Orthorhombic Cd2CrGe2 from first principles

Cd2CrGe2 was built from Hg2CrGe2 (Imm2; itself made from CrB4 by substitution) by replacing Hg by Cd.

How was it computed?
We optimised the atoms and lattice with plane-wave PBEsol in GPAW, keeping the symmetry. We then ran r2SCAN (VASP) on the result. For comparison we relaxed it with the machine-learned potential PET-OMat-S.

Computing times, on virtual CPUs of a shared server
Method | k-points | One run
PBEsol (GPAW) | 10×10×10 | 6 min on 8 CPUs
r2SCAN (VASP) | 10×10×10 | not given
PET-OMat-S | n/a | under 1 s on 1 CPU
One run is the wall time to compute the 5-atom cell from scratch, at fixed geometry with those k-points, plus any analysis of its bands, orbitals and charges, which differs between methods.

A machine-learned potential finds that this structure, once disturbed, distorts and gains at least 138 meV per atom. The density of states is a broadened average over interpolated bands, and can be 20% or more from the value at the Fermi level itself. The spins were started parallel, and another order may lie lower.

Where are the atoms?
The crystal is orthorhombic (Imm2). Its primitive cell in fractional coordinates:
a, b, c = 5.319, 5.319, 5.319 Å; α, β, γ = 128.75°, 111.97°, 90°
Cr 0.0073 0.0073 0
Ge 0.5492 0.3272 0.222
Ge 0.1052 0.3272 0.778
Cd 0.9125 0.6692 0.2433
Cd 0.4258 0.6692 0.7567

What does the calculation predict?
Property | PBEsol | PET-OMat-S | r2SCAN
Formation energy (eV/atom) | 0.385 | 0.365 | n/a
Spin moment per atom (μB) | 0.72 | n/a | 0.76
Volume per atom (Å³) | 20.60 | 22.31 | n/a
Density of states at E_F (states/eV per atom) | 0.39 | n/a | 0.29

It has no band gap in PBEsol. Local-orbital BLYP in the program SIESTA disagrees on the volume per atom, giving 24.41 Å³.

What is known of its stability?
At 0 K, PET-OMat-S finds it unstable, with imaginary vibration at the zone centre (down to 30i cm⁻¹). In PBEsol it is unstable against its elements.